Relaxed structures: HfRu

The outermost plane of Hf on both faces of a (110) film of HfRu was replaced by Al, Ti or Zr. The film has 8 atoms in its cell. They relaxed, at the in-plane lattice that an earlier step gave it.

A (110) film of HfRu, about 9 Å thick, relaxed in PBEsol (GPAW):
8
Lattice="3.2026 0 0 0 4.5292 0 0 0 19.7939" pbc="T T F"
Hf 0 2.265 6.484
Ru 1.601 0 6.632
Hf 0 0 8.743
Ru 1.601 2.265 8.753
Ru 1.601 0 11.041
Hf 0 2.265 11.051
Ru 1.601 2.265 13.162
Hf 0 0 13.31

A (110) film of HfRu, about 9 Å thick, with Al for the outermost Hf, relaxed in PBEsol (GPAW):
8
Lattice="3.2026 0 0 0 4.5292 0 0 0 19.7926" pbc="T T F"
Ru 1.601 0 6.658
Al 0 2.265 6.72
Hf 0 0 8.712
Ru 1.601 2.265 8.805
Ru 1.601 0 10.988
Hf 0 2.265 11.081
Al 0 0 13.072
Ru 1.601 2.265 13.134

A (110) film of HfRu, about 9 Å thick, with Ti for the outermost Hf, relaxed in PBEsol (GPAW):
8
Lattice="3.2026 0 0 0 4.5292 0 0 0 19.7926" pbc="T T F"
Ti 0 2.265 6.639
Ru 1.601 0 6.681
Hf 0 0 8.743
Ru 1.601 2.265 8.723
Ru 1.601 0 11.07
Hf 0 2.265 11.05
Ru 1.601 2.265 13.111
Ti 0 0 13.153

A (110) film of HfRu, about 9 Å thick, with Zr for the outermost Hf, relaxed in PBEsol (GPAW):
8
Lattice="3.2026 0 0 0 4.5292 0 0 0 19.7926" pbc="T T F"
Zr 0 2.265 6.441
Ru 1.601 0 6.643
Ru 1.601 2.265 8.745
Hf 0 0 8.751
Ru 1.601 0 11.048
Hf 0 2.265 11.042
Ru 1.601 2.265 13.15
Zr 0 0 13.352
